Relaxed structures: Ga3P2As

In Ga3P2As, one As atom in 4 was replaced by Si or Sb. All runs used one cell of 24 atoms, in which the atoms and the lattice relaxed.

Ga3P2As (Pmn21), relaxed in SOGGA (VASP):
{"group": "Pmn2_1", "cell": {"a": 3.881, "b": 11.66, "c": 5.48}, "sites": [["As", "2a", 0, 0.9136, 0.25], ["Ga", "2a", 0, 0.0895, 0.0116], ["Ga", "2a", 0, 0.418, 0.9947], ["Ga", "2a", 0, 0.7428, 0.9942], ["P", "2a", 0, 0.256, 0.2505], ["P", "2a", 0, 0.5808, 0.249]]}

Ga3P2As (Pmn21), relaxed in r2SCAN+SOC (our DFT code):
{"group": "Pmn2_1", "cell": {"a": 3.904, "b": 11.726, "c": 5.515}, "sites": [["As", "2a", 0, 0.9138, 0.2502], ["Ga", "2a", 0, 0.0891, 0.0103], ["Ga", "2a", 0, 0.4179, 0.9955], ["Ga", "2a", 0, 0.7434, 0.9946], ["P", "2a", 0, 0.2554, 0.2503], ["P", "2a", 0, 0.5811, 0.249]]}

Si substituting for As in Ga3P2As (Pmn21), 1 in 4, relaxed in r2SCAN (our DFT code):
24
Lattice="3.8827 -0.0009 -5.5404 -3.8827 -0.0009 -5.5404 0 11.7063 0.002" pbc="T T T"
Ga 0.006 3 -11.045
Ga 0.007 6.816 -11.049
Ga -1.941 4.893 -8.284
Ga 1.941 4.896 -8.278
Ga -1.941 8.704 -8.271
As 0.016 1.009 -6.923
P -0.001 4.902 -6.916
P 0.011 8.709 -6.928
Ga -3.829 10.657 -5.597
Ga -0.054 10.657 -5.597
Ga -0.006 3.001 -5.505
Ga -0.007 6.817 -5.509
P 1.941 2.988 -4.154
As 1.941 10.697 -4.163
P -1.941 2.996 -4.145
P -1.941 6.802 -4.139
P 1.941 6.805 -4.149
Si -1.941 10.699 -4.138
Ga -1.941 1.001 -2.876
Ga 1.941 1.036 -2.823
Ga -1.941 8.747 -2.771
As -0.016 1.01 -1.383
P 0.001 4.903 -1.375
P -0.011 8.71 -1.388

Si substituting for As in Ga3P2As (Pmn21), 1 in 4, relaxed in PBEsol (our DFT code):
24
Lattice="3.8727 -0.001 -5.5275 -3.8727 -0.001 -5.5275 0 11.6835 0.0021" pbc="T T T"
Ga 0.006 2.997 -11.019
Ga 0.007 6.802 -11.022
Ga -1.936 4.884 -8.264
Ga 1.936 4.887 -8.257
Ga -1.936 8.686 -8.251
As 0.018 1.007 -6.905
P -0.001 4.894 -6.899
P 0.012 8.688 -6.913
Ga -3.817 10.632 -5.586
Ga -0.056 10.632 -5.586
Ga -0.006 2.998 -5.491
Ga -0.007 6.803 -5.495
As 1.936 10.675 -4.155
P -1.936 2.994 -4.135
P 1.936 2.985 -4.145
P -1.936 6.788 -4.128
P 1.936 6.791 -4.139
Si -1.936 10.676 -4.125
Ga -1.936 1.003 -2.875
Ga 1.936 1.036 -2.818
Ga -1.936 8.726 -2.764
As -0.018 1.008 -1.378
P 0.001 4.895 -1.372
P -0.012 8.689 -1.385

Si substituting for As in Ga3P2As (Pmn21), 1 in 4, relaxed in SOGGA (VASP):
24
Lattice="3.8566 -0.001 -5.5069 -3.8566 -0.001 -5.5069 0 11.6392 0.0022" pbc="T T T"
Ga 0.006 2.988 -10.976
Ga 0.007 6.775 -10.979
Ga -1.928 4.867 -8.232
Ga 1.928 4.87 -8.224
Ga -1.928 8.651 -8.219
As 0.018 1.004 -6.879
P -0.001 4.877 -6.873
P 0.013 8.652 -6.888
Ga -3.8 10.589 -5.569
Ga -0.057 10.589 -5.569
Ga -0.006 2.989 -5.469
Ga -0.007 6.776 -5.472
P -1.928 2.987 -4.119
P 1.928 2.978 -4.129
P -1.928 6.761 -4.112
P 1.928 6.764 -4.124
Si -1.928 10.634 -4.109
As 1.928 10.633 -4.141
Ga -1.928 1.003 -2.867
Ga 1.928 1.035 -2.812
Ga -1.928 8.689 -2.753
As -0.018 1.005 -1.372
P 0.001 4.878 -1.366
P -0.013 8.653 -1.381

Si substituting for As in Ga3P2As (Pmn21), 1 in 4, relaxed in r2SCAN+SOC (our DFT code):
24
Lattice="3.8825 -0.0009 -5.5414 -3.8825 -0.0009 -5.5414 0 11.7027 0.0019" pbc="T T T"
Ga 0.007 6.814 -11.051
Ga 0.006 3 -11.047
Ga -1.941 4.891 -8.286
Ga 1.941 4.894 -8.28
Ga -1.941 8.702 -8.272
As 0.016 1.009 -6.924
P -0.001 4.901 -6.917
P 0.011 8.706 -6.93
Ga -3.828 10.653 -5.597
Ga -0.054 10.653 -5.597
Ga -0.006 3.001 -5.506
Ga -0.007 6.815 -5.51
P 1.941 2.988 -4.156
As 1.941 10.694 -4.165
P -1.941 2.995 -4.146
P -1.941 6.8 -4.14
P 1.941 6.803 -4.15
Si -1.941 10.695 -4.139
Ga -1.941 1 -2.876
Ga 1.941 1.036 -2.824
Ga -1.941 8.744 -2.77
As -0.016 1.01 -1.383
P 0.001 4.902 -1.376
P -0.011 8.707 -1.388

Sb substituting for As in Ga3P2As (Pmn21), 1 in 4, relaxed in r2SCAN (our DFT code):
24
Lattice="3.9318 -0.0004 -5.5488 -3.9318 -0.0004 -5.5488 0 11.8178 0.0009" pbc="T T T"
Ga 0.005 3.046 -11.053
Ga 0.006 6.863 -11.059
Ga -1.966 4.936 -8.29
Ga 1.966 4.943 -8.282
Ga 1.966 8.665 -8.252
Ga -1.966 8.772 -8.301
As 0 1.053 -6.938
P 0 4.949 -6.925
P 0.002 8.759 -6.939
Ga 0.084 10.761 -5.685
Ga -0.005 3.046 -5.505
Ga -0.006 6.863 -5.51
P 1.966 3.024 -4.16
P -1.966 3.074 -4.163
P -1.966 6.823 -4.155
P 1.966 6.856 -4.154
Sb -1.966 10.808 -4.155
As 1.966 10.797 -4.167
Ga 1.966 1.057 -2.839
Ga -1.966 1.187 -2.789
As 0 1.053 -1.389
P 0 4.949 -1.376
P -0.002 8.759 -1.391
Ga -0.084 10.761 -0.137

Sb substituting for As in Ga3P2As (Pmn21), 1 in 4, relaxed in PBEsol (our DFT code):
24
Lattice="3.9229 -0.0005 -5.534 -3.9229 -0.0005 -5.534 0 11.794 0.001" pbc="T T T"
Ga 0.005 3.042 -11.023
Ga 0.006 6.848 -11.027
Ga -1.961 4.927 -8.266
Ga 1.961 4.935 -8.256
Ga -1.961 8.751 -8.278
Ga 1.961 8.644 -8.229
As -0.001 1.051 -6.918
P 0 4.94 -6.907
P 0.001 8.738 -6.921
Ga 0.084 10.736 -5.674
Ga -0.005 3.043 -5.489
Ga -0.006 6.848 -5.493
P -1.961 3.073 -4.154
As 1.961 10.773 -4.154
P 1.961 3.021 -4.149
P -1.961 6.808 -4.145
P 1.961 6.841 -4.143
Sb -1.961 10.787 -4.142
Ga 1.961 1.057 -2.834
Ga -1.961 1.189 -2.784
As 0.001 1.051 -1.384
P 0 4.941 -1.373
P -0.001 8.738 -1.387
Ga -0.084 10.736 -0.14

Sb substituting for As in Ga3P2As (Pmn21), 1 in 4, relaxed in SOGGA (VASP):
24
Lattice="3.907 -0.0005 -5.5109 -3.907 -0.0005 -5.5109 0 11.7498 0.001" pbc="T T T"
Ga 0.005 3.034 -10.975
Ga 0.006 6.821 -10.979
Ga -1.953 4.908 -8.23
Ga 1.953 4.918 -8.218
Ga 1.953 8.607 -8.193
Ga -1.953 8.716 -8.243
As -0.002 1.048 -6.888
P 0 4.923 -6.878
P 0 8.701 -6.893
Ga 0.085 10.692 -5.655
Ga -0.005 3.034 -5.465
Ga -0.006 6.821 -5.468
P 1.953 3.012 -4.133
P -1.953 3.068 -4.138
P -1.953 6.781 -4.128
P 1.953 6.813 -4.126
Sb -1.953 10.747 -4.122
As 1.953 10.731 -4.136
Ga 1.953 1.054 -2.827
Ga -1.953 1.193 -2.774
As 0.002 1.049 -1.377
P 0 4.923 -1.367
P 0 8.701 -1.382
Ga -0.085 10.693 -0.144

Sb substituting for As in Ga3P2As (Pmn21), 1 in 4, relaxed in r2SCAN+SOC (our DFT code):
24
Lattice="3.9315 -0.0004 -5.5486 -3.9315 -0.0004 -5.5486 0 11.8164 0.0009" pbc="T T T"
Ga 0.005 3.045 -11.053
Ga 0.006 6.862 -11.058
Ga -1.966 4.935 -8.289
Ga 1.966 4.942 -8.281
Ga 1.966 8.665 -8.252
Ga -1.966 8.772 -8.301
As 0 1.052 -6.937
P 0 4.948 -6.924
P 0.002 8.758 -6.939
Ga 0.084 10.76 -5.685
Ga -0.005 3.046 -5.504
Ga -0.006 6.862 -5.51
P 1.966 3.023 -4.16
P -1.966 3.073 -4.163
P -1.966 6.823 -4.155
P 1.966 6.856 -4.154
Sb -1.966 10.807 -4.156
As 1.966 10.796 -4.167
Ga 1.966 1.057 -2.838
Ga -1.966 1.185 -2.789
As 0 1.053 -1.389
P 0 4.949 -1.376
P -0.002 8.759 -1.391
Ga -0.084 10.76 -0.137
